Relaxed structures: Co2Pt5Ge3Si5

In Co2Pt5Ge3Si5, every Co atom was replaced by W or Ir. Each began in the structure of Co2Pt5Ge3Si5, and the atoms and the lattice relaxed within its symmetry.

Co2Pt5Ge3Si5 (R3m), unstable to distortion according to a learned potential, relaxed in PBEsol (our DFT code):
{"group": "R3m", "cell": {"a": 3.61, "c": 63.102}, "sites": [["Co", "3a", 0, 0, 0.1964], ["Co", "3a", 0, 0, 0.3996], ["Ge", "3a", 0, 0, 0.0046], ["Ge", "3a", 0, 0, 0.5951], ["Ge", "3a", 0, 0, 0.8], ["Pt", "3a", 0, 0, 0.2369], ["Pt", "3a", 0, 0, 0.36], ["Pt", "3a", 0, 0, 0.445], ["Pt", "3a", 0, 0, 0.7517], ["Pt", "3a", 0, 0, 0.9577], ["Si", "3a", 0, 0, 0.0527], ["Si", "3a", 0, 0, 0.1607], ["Si", "3a", 0, 0, 0.5476], ["Si", "3a", 0, 0, 0.6415], ["Si", "3a", 0, 0, 0.8505]]}

Co2Pt5Ge3Si5 (R3m), unstable to distortion according to a learned potential, relaxed in GAM (VASP):
{"group": "R3m", "cell": {"a": 3.694, "c": 60.846}, "sites": [["Co", "3a", 0, 0, 0.5997], ["Co", "3a", 0, 0, 0.8044], ["Ge", "3a", 0, 0, 0.1964], ["Ge", "3a", 0, 0, 0.4049], ["Ge", "3a", 0, 0, 0.9973], ["Pt", "3a", 0, 0, 0.0427], ["Pt", "3a", 0, 0, 0.248], ["Pt", "3a", 0, 0, 0.5526], ["Pt", "3a", 0, 0, 0.6405], ["Pt", "3a", 0, 0, 0.7629], ["Si", "3a", 0, 0, 0.1505], ["Si", "3a", 0, 0, 0.3585], ["Si", "3a", 0, 0, 0.4552], ["Si", "3a", 0, 0, 0.8401], ["Si", "3a", 0, 0, 0.9464]]}

Ir2Pt5Ge3Si5 (R3m), unstable to distortion according to a learned potential, relaxed in GAM (VASP):
{"group": "R3m", "cell": {"a": 3.65, "c": 66.023}, "sites": [["Ge", "3a", 0, 0, 0.0005], ["Ge", "3a", 0, 0, 0.5974], ["Ge", "3a", 0, 0, 0.8035], ["Ir", "3a", 0, 0, 0.1976], ["Ir", "3a", 0, 0, 0.3965], ["Pt", "3a", 0, 0, 0.2386], ["Pt", "3a", 0, 0, 0.3565], ["Pt", "3a", 0, 0, 0.449], ["Pt", "3a", 0, 0, 0.756], ["Pt", "3a", 0, 0, 0.9589], ["Si", "3a", 0, 0, 0.0469], ["Si", "3a", 0, 0, 0.1605], ["Si", "3a", 0, 0, 0.5513], ["Si", "3a", 0, 0, 0.6418], ["Si", "3a", 0, 0, 0.845]]}

Ir2Pt5Ge3Si5 (R3m), unstable to distortion according to a learned potential, relaxed in r2SCAN (our DFT code):
{"group": "R3m", "cell": {"a": 3.663, "c": 66.518}, "sites": [["Ge", "3a", 0, 0, 0.003], ["Ge", "3a", 0, 0, 0.597], ["Ge", "3a", 0, 0, 0.7974], ["Ir", "3a", 0, 0, 0.1996], ["Ir", "3a", 0, 0, 0.3964], ["Pt", "3a", 0, 0, 0.2403], ["Pt", "3a", 0, 0, 0.3565], ["Pt", "3a", 0, 0, 0.4459], ["Pt", "3a", 0, 0, 0.7543], ["Pt", "3a", 0, 0, 0.9586], ["Si", "3a", 0, 0, 0.0486], ["Si", "3a", 0, 0, 0.162], ["Si", "3a", 0, 0, 0.5526], ["Si", "3a", 0, 0, 0.6401], ["Si", "3a", 0, 0, 0.8476]]}

Ir2Pt5Ge3Si5 (R3m), held on the lattice of Co2Pt5Ge3Si5, relaxed in PBEsol (our DFT code):
{"group": "R3m", "cell": {"a": 3.61, "c": 63.103}, "sites": [["Ge", "3a", 0, 0, 0.1992], ["Ge", "3a", 0, 0, 0.402], ["Ge", "3a", 0, 0, 0.9988], ["Ir", "3a", 0, 0, 0.6025], ["Ir", "3a", 0, 0, 0.8019], ["Pt", "3a", 0, 0, 0.0422], ["Pt", "3a", 0, 0, 0.2449], ["Pt", "3a", 0, 0, 0.553], ["Pt", "3a", 0, 0, 0.6439], ["Pt", "3a", 0, 0, 0.7594], ["Si", "3a", 0, 0, 0.1534], ["Si", "3a", 0, 0, 0.3585], ["Si", "3a", 0, 0, 0.4472], ["Si", "3a", 0, 0, 0.8408], ["Si", "3a", 0, 0, 0.9523]]}

Ir2Pt5Ge3Si5 (R3m), held on the lattice of Co2Pt5Ge3Si5, relaxed in GAM (VASP):
{"group": "R3m", "cell": {"a": 3.683, "c": 61.257}, "sites": [["Ge", "3a", 0, 0, 0.0007], ["Ge", "3a", 0, 0, 0.1962], ["Ge", "3a", 0, 0, 0.4021], ["Ir", "3a", 0, 0, 0.6024], ["Ir", "3a", 0, 0, 0.8025], ["Pt", "3a", 0, 0, 0.0438], ["Pt", "3a", 0, 0, 0.2439], ["Pt", "3a", 0, 0, 0.5504], ["Pt", "3a", 0, 0, 0.645], ["Pt", "3a", 0, 0, 0.7587], ["Si", "3a", 0, 0, 0.154], ["Si", "3a", 0, 0, 0.3588], ["Si", "3a", 0, 0, 0.4476], ["Si", "3a", 0, 0, 0.8411], ["Si", "3a", 0, 0, 0.953]]}

Ir2Pt5Ge3Si5 (R3m), held on the lattice of Co2Pt5Ge3Si5, relaxed in r2SCAN (our DFT code):
{"group": "R3m", "cell": {"a": 3.647, "c": 62.75}, "sites": [["Ge", "3a", 0, 0, 0.0013], ["Ge", "3a", 0, 0, 0.5976], ["Ge", "3a", 0, 0, 0.8016], ["Ir", "3a", 0, 0, 0.1977], ["Ir", "3a", 0, 0, 0.3975], ["Pt", "3a", 0, 0, 0.2406], ["Pt", "3a", 0, 0, 0.3557], ["Pt", "3a", 0, 0, 0.4476], ["Pt", "3a", 0, 0, 0.7554], ["Pt", "3a", 0, 0, 0.9576], ["Si", "3a", 0, 0, 0.0485], ["Si", "3a", 0, 0, 0.1593], ["Si", "3a", 0, 0, 0.5527], ["Si", "3a", 0, 0, 0.6407], ["Si", "3a", 0, 0, 0.8465]]}
